Relaxed structures: Na2ThF6

Films of Na2ThF6 with (11-20) faces were cut to different thicknesses. Each has the bulk's composition, and bare surfaces. Indices refer to the conventional cell of the ordered crystal (P-31m). The in-plane lattice was held at the bulk's, and all atoms relaxed.

Na2ThF6 (P-31m), relaxed in r2SCAN+D3(BJ)-ATM+SOC:
{"group": "P-31m", "cell": {"a": 5.534, "c": 5.196}, "sites": [["F", "6k", 0, 0.3271, 0.2452], ["Na", "2c", "1/3", "2/3", 0], ["Th", "1b", 0, 0, 0.5]]}

The (11-20) surface of Na2ThF6 (P-31m), 5.6 Å film, relaxed in HSE06:
18
Lattice="5.2225 0 0 0 9.75 0 0 0 17.8293" pbc="T T F"
F 1.609 3.45 6.923
F 1.609 6.3 6.923
F 1.788 0 7.42
Na 0.334 1.758 7.388
Na 0.334 7.992 7.388
F 4.393 0 8.162
F 4.009 3.136 8.263
Th 2.568 4.875 8.306
F 4.009 6.614 8.263
Th 2.654 0 9.524
F 1.214 1.739 9.567
F 1.214 8.011 9.567
F 0.83 4.875 9.667
Na 4.888 3.117 10.441
F 3.434 4.875 10.41
Na 4.888 6.633 10.441
F 3.614 1.425 10.906
F 3.614 8.325 10.906

The (11-20) surface of Na2ThF6 (P-31m), 5.6 Å film, relaxed in PBEsol:
18
Lattice="5.1669 0 0 0 9.7474 0 0 0 17.8293" pbc="T T F"
F 1.585 3.465 6.9
F 1.585 6.283 6.9
F 1.804 0 7.42
Na 0.345 1.76 7.397
Na 0.345 7.988 7.397
F 4.39 0 8.213
F 3.949 3.109 8.274
Th 2.542 4.874 8.293
F 3.949 6.638 8.274
Th 2.624 0 9.536
F 1.218 1.764 9.555
F 0.777 4.874 9.616
F 1.218 7.983 9.555
Na 4.821 3.114 10.433
F 3.363 4.874 10.41
Na 4.821 6.633 10.433
F 3.582 1.409 10.929
F 3.582 8.338 10.929

The (11-20) surface of Na2ThF6 (P-31m), 5.6 Å film, relaxed in r2SCAN:
18
Lattice="5.2016 0 0 0 9.6372 0 0 0 17.8293" pbc="T T F"
F 1.594 3.419 6.897
F 1.594 6.218 6.897
F 1.823 0 7.391
Na 0.342 1.741 7.389
Na 0.342 7.896 7.389
F 4.453 0 8.225
F 3.953 3.023 8.308
Th 2.552 4.819 8.316
F 3.953 6.615 8.308
Th 2.65 0 9.514
F 1.249 1.796 9.522
F 1.249 7.841 9.522
F 0.749 4.819 9.604
Na 4.859 3.078 10.44
F 3.379 4.819 10.438
Na 4.859 6.56 10.44
F 3.607 1.4 10.932
F 3.607 8.237 10.932

The (11-20) surface of Na2ThF6 (P-31m), 5.6 Å film, relaxed in r2SCAN+D3(BJ)-ATM+SOC:
18
Lattice="5.1934 0 0 0 9.5874 0 0 0 17.8293" pbc="T T F"
F 1.596 3.401 6.889
F 1.596 6.186 6.889
F 1.831 0 7.389
Na 0.343 1.733 7.387
Na 0.343 7.855 7.387
F 4.459 0 8.242
F 3.939 2.994 8.313
Th 2.546 4.794 8.316
F 3.939 6.593 8.313
Th 2.647 0 9.513
F 1.254 1.8 9.516
F 1.254 7.788 9.516
F 0.734 4.794 9.588
Na 4.851 3.061 10.442
F 3.363 4.794 10.44
Na 4.851 6.526 10.442
F 3.598 1.393 10.94
F 3.598 8.195 10.94

The (11-20) surface of Na2ThF6 (P-31m), 8.4 Å film, relaxed in HSE06:
27
Lattice="5.2225 0 0 0 9.75 0 0 0 20.6431" pbc="T T F"
F 1.877 3.423 6.887
F 1.877 6.327 6.887
Na 0.575 1.658 7.665
Na 0.575 8.092 7.665
F 1.964 0 8.006
F 4.428 3.452 8.179
Th 2.728 4.875 8.235
F 4.428 6.298 8.179
F 4.497 0 9.045
F 1.663 2.052 9.522
F 1.663 7.698 9.522
F 1.376 4.875 10.103
Th 2.611 0 10.322
Na 0 3.07 10.322
Na 0 6.68 10.322
F 3.846 4.875 10.54
F 3.56 2.052 11.121
F 3.56 7.698 11.121
F 0.726 0 11.598
Th 2.495 4.875 12.409
F 0.795 3.452 12.464
F 0.795 6.298 12.464
F 3.258 0 12.637
Na 4.648 1.658 12.978
Na 4.648 8.092 12.978
F 3.345 3.423 13.756
F 3.345 6.327 13.756

The (11-20) surface of Na2ThF6 (P-31m), 8.4 Å film, relaxed in PBEsol:
27
Lattice="5.1669 0 0 0 9.7474 0 0 0 20.6431" pbc="T T F"
F 1.867 3.43 6.881
F 1.867 6.317 6.881
Na 0.583 1.667 7.652
Na 0.583 8.08 7.652
F 1.962 0 8.014
F 4.394 3.454 8.184
F 4.394 6.293 8.184
Th 2.694 4.874 8.252
F 4.475 0 9.07
F 1.68 2.068 9.492
F 1.68 7.679 9.492
F 1.348 4.874 10.121
Th 2.583 0 10.322
Na 0 3.046 10.322
Na 0 6.701 10.322
F 3.819 4.874 10.522
F 3.487 2.068 11.151
F 3.487 7.679 11.151
F 0.692 0 11.573
Th 2.473 4.874 12.391
F 0.773 3.454 12.46
F 0.773 6.293 12.46
F 3.205 0 12.629
Na 4.584 1.667 12.991
Na 4.584 8.08 12.991
F 3.3 3.43 13.762
F 3.3 6.317 13.762

The (11-20) surface of Na2ThF6 (P-31m), 8.4 Å film, relaxed in r2SCAN:
27
Lattice="5.2016 0 0 0 9.6372 0 0 0 20.6431" pbc="T T F"
F 1.882 3.374 6.857
F 1.882 6.263 6.857
Na 0.59 1.663 7.638
Na 0.59 7.974 7.638
F 1.97 0 8.025
F 4.429 3.399 8.194
F 4.429 6.239 8.194
Th 2.697 4.819 8.255
F 4.521 0 9.085
F 1.716 2.104 9.461
F 1.716 7.533 9.461
F 1.349 4.819 10.135
Th 2.601 0 10.322
Na 0 3.01 10.322
Na 0 6.627 10.322
F 3.853 4.819 10.508
F 3.485 2.104 11.183
F 3.485 7.533 11.183
F 0.68 0 11.558
F 0.773 3.399 12.449
Th 2.504 4.819 12.388
F 0.773 6.239 12.449
F 3.232 0 12.618
Na 4.612 1.663 13.005
Na 4.612 7.974 13.005
F 3.32 3.374 13.786
F 3.32 6.263 13.786

The (11-20) surface of Na2ThF6 (P-31m), 8.4 Å film, relaxed in r2SCAN+D3(BJ)-ATM+SOC:
27
Lattice="5.1934 0 0 0 9.5874 0 0 0 20.6431" pbc="T T F"
F 1.879 3.353 6.855
F 1.879 6.235 6.855
Na 0.586 1.654 7.639
Na 0.586 7.934 7.639
F 1.975 0 8.031
F 4.42 3.378 8.199
F 4.42 6.21 8.199
Th 2.687 4.794 8.259
F 4.521 0 9.092
F 1.723 2.104 9.454
F 1.723 7.483 9.454
F 1.345 4.794 10.137
Th 2.597 0 10.322
Na 0 2.988 10.322
Na 0 6.599 10.322
F 3.849 4.794 10.506
F 3.47 2.104 11.189
F 3.47 7.483 11.189
F 0.672 0 11.551
F 0.774 3.378 12.444
Th 2.506 4.794 12.384
F 0.774 6.21 12.444
F 3.219 0 12.612
Na 4.608 1.654 13.004
Na 4.608 7.934 13.004
F 3.315 3.353 13.788
F 3.315 6.235 13.788

The (11-20) surface of Na2ThF6 (P-31m), 11.3 Å film, relaxed in HSE06:
36
Lattice="5.2225 0 0 0 9.75 0 0 0 23.4569" pbc="T T F"
F 1.772 3.449 7.105
F 1.772 6.301 7.105
Na 0.491 1.736 7.754
Na 0.491 8.014 7.754
F 1.896 0 7.916
F 4.182 3.221 8.473
Th 2.684 4.875 8.484
F 4.182 6.529 8.473
F 4.476 0 8.672
F 0.864 4.875 9.663
F 1.58 1.954 9.802
F 1.58 7.796 9.802
Th 2.714 0 10.05
Na 5.086 3.227 10.565
Na 5.086 6.523 10.565
F 3.421 4.875 10.942
F 4.098 1.409 11.104
F 4.098 8.341 11.104
F 1.125 3.466 12.353
F 1.125 6.284 12.353
F 1.801 0 12.515
Na 0.137 1.648 12.892
Na 0.137 8.102 12.892
Th 2.508 4.875 13.407
F 3.642 2.921 13.655
F 3.642 6.829 13.655
F 4.358 0 13.794
F 0.747 4.875 14.785
Th 2.538 0 14.973
F 1.041 1.654 14.984
F 1.041 8.096 14.984
F 3.327 4.875 15.541
Na 4.731 3.139 15.703
Na 4.731 6.611 15.703
F 3.45 1.426 16.352
F 3.45 8.324 16.352

The (11-20) surface of Na2ThF6 (P-31m), 11.3 Å film, relaxed in PBEsol:
36
Lattice="5.1669 0 0 0 9.7474 0 0 0 23.4569" pbc="T T F"
F 1.736 3.459 7.108
F 1.736 6.288 7.108
Na 0.495 1.733 7.766
Na 0.495 8.014 7.766
F 1.906 0 7.919
F 4.115 3.194 8.48
Th 2.653 4.874 8.492
F 4.115 6.554 8.48
F 4.46 0 8.715
F 0.809 4.874 9.632
F 1.562 1.957 9.809
F 1.562 7.79 9.809
Th 2.679 0 10.065
Na 5.004 3.223 10.562
Na 5.004 6.525 10.562
F 3.364 4.874 10.922
F 4.049 1.4 11.129
F 4.049 8.348 11.129
F 1.118 3.474 12.328
F 1.118 6.273 12.328
F 1.803 0 12.535
Na 0.163 1.651 12.895
Na 0.163 8.096 12.895
Th 2.488 4.874 13.392
F 3.605 2.916 13.648
F 3.605 6.831 13.648
F 4.358 0 13.825
F 0.707 4.874 14.742
Th 2.514 0 14.965
F 1.052 1.68 14.976
F 1.052 8.067 14.976
F 3.261 4.874 15.538
Na 4.672 3.141 15.69
Na 4.672 6.607 15.69
F 3.431 1.414 16.349
F 3.431 8.333 16.349

The (11-20) surface of Na2ThF6 (P-31m), 11.3 Å film, relaxed in r2SCAN:
36
Lattice="5.2016 0 0 0 9.6372 0 0 0 23.4569" pbc="T T F"
F 1.753 3.412 7.106
F 1.753 6.226 7.106
Na 0.499 1.714 7.751
Na 0.499 7.924 7.751
F 1.935 0 7.896
F 4.137 3.122 8.505
Th 2.666 4.819 8.515
F 4.137 6.515 8.505
F 4.531 0 8.742
F 0.788 4.819 9.622
F 1.598 1.989 9.768
F 1.598 7.649 9.768
Th 2.697 0 10.052
Na 5.05 3.175 10.554
Na 5.05 6.463 10.554
F 3.414 4.819 10.959
F 4.065 1.393 11.152
F 4.065 8.244 11.152
F 1.136 3.425 12.305
F 1.136 6.212 12.305
F 1.788 0 12.498
Na 0.152 1.644 12.903
Na 0.152 7.993 12.903
Th 2.504 4.819 13.404
F 3.604 2.83 13.688
F 3.604 6.807 13.688
F 4.413 0 13.835
F 0.671 4.819 14.715
Th 2.535 0 14.942
F 1.064 1.696 14.952
F 1.064 7.941 14.952
F 3.267 4.819 15.561
Na 4.703 3.105 15.706
Na 4.703 6.532 15.706
F 3.449 1.407 16.351
F 3.449 8.23 16.351

The (11-20) surface of Na2ThF6 (P-31m), 11.3 Å film, relaxed in r2SCAN+D3(BJ)-ATM+SOC:
36
Lattice="5.1934 0 0 0 9.5874 0 0 0 23.4569" pbc="T T F"
F 1.755 3.392 7.102
F 1.755 6.195 7.102
Na 0.502 1.705 7.754
Na 0.502 7.882 7.754
F 1.949 0 7.894
F 4.13 3.095 8.508
Th 2.664 4.794 8.518
F 4.13 6.492 8.508
F 4.543 0 8.761
F 0.786 4.794 9.616
F 1.604 1.99 9.765
F 1.604 7.597 9.765
Th 2.697 0 10.051
Na 5.045 3.159 10.556
Na 5.045 6.429 10.556
F 3.41 4.794 10.961
F 4.057 1.389 11.16
F 4.057 8.198 11.16
F 1.136 3.404 12.296
F 1.136 6.183 12.296
F 1.784 0 12.496
Na 0.149 1.635 12.901
Na 0.149 7.952 12.901
Th 2.496 4.794 13.406
F 3.59 2.803 13.692
F 3.59 6.784 13.692
F 4.408 0 13.841
F 0.65 4.794 14.696
Th 2.529 0 14.939
F 1.064 1.699 14.949
F 1.064 7.889 14.949
F 3.244 4.794 15.563
Na 4.691 3.089 15.703
Na 4.691 6.499 15.703
F 3.438 1.402 16.354
F 3.438 8.186 16.354
